Crystal record: CsCdSbP2 (C2/m)

This crystal was derived from CsCdInP2 (C2/m) by replacing In by Sb.

How was it computed?
Structure relaxed by r2SCAN in the program VASP. Also run on that structure: the hybrid HSE06 (VASP). Relaxed separately: PBEsol (VASP) and the machine-learned potential PET-MAD-S 1.6.

Computing times, on virtual CPUs of a shared Intel Xeon server
Method | k-points | One run
r2SCAN (VASP) | 8×8×4 | 3.1 min on 12 CPUs
PBEsol (VASP) | 8×8×4 | 3.3 min on 4 CPUs
r2SCAN+D3(BJ) (VASP) | 8×8×4 | 22 min on 2 CPUs
HSE06 (VASP) | 5×5×2 | 28 min on 16 CPUs
PET-MAD-S 1.6 | n/a | under 1 s on 1 CPU
One run is the wall time to compute the 10-atom cell from scratch, at fixed geometry with those k-points, plus any analysis of its bands, orbitals and charges, which differs between methods.

An atom moved by 1.3 Å as the cell relaxed, so its bonds may not be those that it was built with. The cell's proportions changed by 31% as it relaxed. Spin-orbit coupling is left out of the properties listed below, though the crystal holds Sb. The formation energy's elemental references include orthorhombic P. The density of states is a broadened average over interpolated bands, and can be 20% or more from the value at the Fermi level itself.

Where are the atoms?
The crystal is monoclinic (C2/m). Its primitive cell in extended XYZ format, in Å:
10
Lattice="7.4672 -2.0438 -0.9486 7.4672 2.0438 -0.9486 -3.0571 0 10.4961" pbc="T T T"
P -0.468 0 7.729
P 12.345 0 0.87
P 3.53 0 5.642
P 8.347 0 2.956
Cd 0.488 0 5.345
Cd 11.389 0 3.254
Sb 6.427 0 1.343
Sb 5.45 0 7.255
Cs 2.073 0 1.097
Cs 9.805 0 7.501

What is known of its stability?
At 0 K, PET-MAD-S 1.6 finds no imaginary vibration in a supercell of 40 atoms.

What does the calculation predict?
Property | Method and value
Band gap (eV) | r2SCAN gives 0.10, HSE06 gives 0.47, PBEsol gives 0.00
Formation energy (eV/atom) | r2SCAN gives −0.255, PBEsol gives −0.152, PET-MAD-S 1.6 gives −0.304
Volume per atom (Å³) | r2SCAN gives 30.85, PBEsol gives 29.49, PET-MAD-S 1.6 gives 30.76
Bulk modulus (GPa) | PET-MAD-S 1.6 gives 28
Density of states at E_F (states/eV per atom) | PBEsol gives 0.10